Computed properties of Nb2Fe3Co (R-3m)

The starting structure is a calculated one from the Alexandria database (agm005686320).

Structure relaxed by r2SCAN in the program VASP. Relaxed separately: PBEsol (Quantum ESPRESSO) and the machine-learned potential MACE-MPA-0.

Computing times, on virtual CPUs of a shared AMD EPYC server
Method | k-points | One run
r2SCAN (VASP) | 10×10×10 | not given
r2SCAN (GPAW) | 10×10×10 | 11 min on 8 CPUs
PBEsol (Quantum ESPRESSO) | 10×10×10 | not given
MS-PBEl (VASP) | 10×10×10 | not given
MACE-MPA-0 | n/a | under 1 s on 1 CPU
One run is the wall time to compute the 6-atom cell from scratch, at fixed geometry with those k-points, plus any analysis of its bands, orbitals and charges, which differs between methods.

r2SCAN tends to overstate a metal's moments. The density of states is a broadened average over interpolated bands, and can be 20% or more from the value at the Fermi level itself. Bulk Nb2Fe3Co was computed with parallel spins. At its relaxed geometry under PBEsol, one antiparallel start ends about 40 meV per magnetic atom higher, and no other order was tried. That test may not hold for r2SCAN, which finds much larger moments.

data_Nb2Fe3Co
_symmetry_space_group_name_H-M 'R-3m'
_symmetry_Int_Tables_number 166
_cell_length_a 4.888
_cell_length_b 4.888
_cell_length_c 11.829
_cell_angle_alpha 90
_cell_angle_beta 90
_cell_angle_gamma 120
loop_
_atom_site_label
_atom_site_fract_x
_atom_site_fract_y
_atom_site_fract_z
Fe1 0 0.5 0.5
Co1 0 0 0
Nb1 0 0 0.3748

Property | Method and value
Formation energy (eV/atom) | r2SCAN gives −0.041, PBEsol gives −0.173, MACE-MPA-0 gives −0.148
Spin moment per atom (μB) | r2SCAN gives 1.56, PBEsol gives 0.50
Volume per atom (Å³) | r2SCAN gives 13.60, PBEsol gives 12.46, MACE-MPA-0 gives 13.19
Bulk modulus (GPa) | MACE-MPA-0 gives 170
Density of states at E_F (states/eV per atom) | r2SCAN gives 0.90, PBEsol gives 1.28

It has no band gap in r2SCAN, and the states at the Fermi level are mainly Fe d and Nb d.

At 0 K, MACE-MPA-0 finds no imaginary vibration in a supercell of 48 atoms.